Relaxed structures: Mo5Al

In Mo5Al, a fraction x of the Mo atoms was replaced by W. Every composition used one cell of 6 atoms with 5 of these sites, and the atoms and the lattice relaxed.

Mo5Al (C2/m), relaxed in PBEsol (our DFT code):
{"group": "C2/m", "cell": {"a": 9.807, "b": 3.128, "c": 6.274, "beta": 108.82}, "sites": [["Al", "2c", 0, 0, 0.5], ["Mo", "2a", 0, 0, 0], ["Mo", "4i", 0.1675, 0.5, 0.8387], ["Mo", "4i", 0.1744, 0.5, 0.3329]]}

Mo5Al (C2/m), relaxed in OFR2 (VASP):
{"group": "C2/m", "cell": {"a": 9.829, "b": 3.136, "c": 6.287, "beta": 108.84}, "sites": [["Al", "2c", 0, 0, 0.5], ["Mo", "2a", 0, 0, 0], ["Mo", "4i", 0.1675, 0.5, 0.8386], ["Mo", "4i", 0.1745, 0.5, 0.333]]}

Mo5Al (C2/m), relaxed in HISS (our DFT code):
{"group": "C2/m", "cell": {"a": 9.817, "b": 3.128, "c": 6.279, "beta": 108.97}, "sites": [["Al", "2c", 0, 0, 0.5], ["Mo", "2a", 0, 0, 0], ["Mo", "4i", 0.1684, 0.5, 0.8398], ["Mo", "4i", 0.1756, 0.5, 0.3323]]}

Mo5Al (C2/m), relaxed in HSE06 (our DFT code):
{"group": "C2/m", "cell": {"a": 9.835, "b": 3.133, "c": 6.291, "beta": 108.95}, "sites": [["Al", "2c", 0, 0, 0.5], ["Mo", "2a", 0, 0, 0], ["Mo", "4i", 0.1682, 0.5, 0.8396], ["Mo", "4i", 0.1754, 0.5, 0.3323]]}

Mo4WAl (C2/m), relaxed in PBEsol (our DFT code):
{"group": "C2/m", "cell": {"a": 9.835, "b": 3.127, "c": 6.276, "beta": 108.73}, "sites": [["Al", "2c", 0, 0, 0.5], ["Mo", "4i", 0.1682, 0.5, 0.8381], ["Mo", "4i", 0.174, 0.5, 0.3334], ["W", "2a", 0, 0, 0]]}

Mo2W3Al (Cm), relaxed in PBEsol (our DFT code):
{"group": "Cm", "cell": {"a": 9.849, "b": 3.136, "c": 6.31, "beta": 108.77}, "sites": [["Al", "2a", 0.0008, 0, 0.5003], ["Mo", "2a", 0.1673, 0.5, 0.8374], ["Mo", "2a", 0.1741, 0.5, 0.334], ["W", "2a", 0.0002, 0, 0.0001], ["W", "2a", 0.3259, 0, 0.6671], ["W", "2a", 0.3316, 0, 0.1611]]}

Mo2W3Al (Cm), relaxed in OFR2 (VASP):
{"group": "Cm", "cell": {"a": 9.866, "b": 3.142, "c": 6.32, "beta": 108.79}, "sites": [["Al", "2a", 0.0007, 0, 0.5002], ["Mo", "2a", 0.1674, 0.5, 0.8374], ["Mo", "2a", 0.1742, 0.5, 0.3341], ["W", "2a", 0.0002, 0, 0.0001], ["W", "2a", 0.3259, 0, 0.6671], ["W", "2a", 0.3316, 0, 0.1611]]}

Mo2W3Al (Cm), relaxed in HISS (our DFT code):
{"group": "Cm", "cell": {"a": 9.853, "b": 3.138, "c": 6.314, "beta": 108.85}, "sites": [["Al", "2a", 0.0015, 0, 0.5005], ["Mo", "2a", 0.1679, 0.5, 0.8382], ["Mo", "2a", 0.175, 0.5, 0.3339], ["W", "2a", 0.0006, 0, 0.0005], ["W", "2a", 0.3245, 0, 0.6671], ["W", "2a", 0.3304, 0, 0.1598]]}

Mo2W3Al (Cm), relaxed in HSE06 (our DFT code):
{"group": "Cm", "cell": {"a": 9.88, "b": 3.141, "c": 6.325, "beta": 108.84}, "sites": [["Al", "2a", 0.0013, 0, 0.5004], ["Mo", "2a", 0.1679, 0.5, 0.8381], ["Mo", "2a", 0.1749, 0.5, 0.3338], ["W", "2a", 0.0005, 0, 0.0004], ["W", "2a", 0.3248, 0, 0.6671], ["W", "2a", 0.3307, 0, 0.1601]]}

MoW4Al (C2/m), relaxed in PBEsol (our DFT code):
{"group": "C2/m", "cell": {"a": 9.832, "b": 3.144, "c": 6.343, "beta": 108.93}, "sites": [["Al", "2c", 0, 0, 0.5], ["Mo", "2a", 0, 0, 0], ["W", "4i", 0.1668, 0.5, 0.8388], ["W", "4i", 0.1746, 0.5, 0.333]]}

W5Al (C2/m), relaxed in OFR2 (VASP):
{"group": "C2/m", "cell": {"a": 9.872, "b": 3.15, "c": 6.348, "beta": 108.86}, "sites": [["Al", "2c", 0, 0, 0.5], ["W", "2a", 0, 0, 0], ["W", "4i", 0.1675, 0.5, 0.8382], ["W", "4i", 0.1742, 0.5, 0.3337]]}

W5Al (C2/m), relaxed in HISS (our DFT code):
{"group": "C2/m", "cell": {"a": 9.853, "b": 3.152, "c": 6.348, "beta": 108.92}, "sites": [["Al", "2c", 0, 0, 0.5], ["W", "2a", 0, 0, 0], ["W", "4i", 0.1678, 0.5, 0.8392], ["W", "4i", 0.1752, 0.5, 0.3337]]}
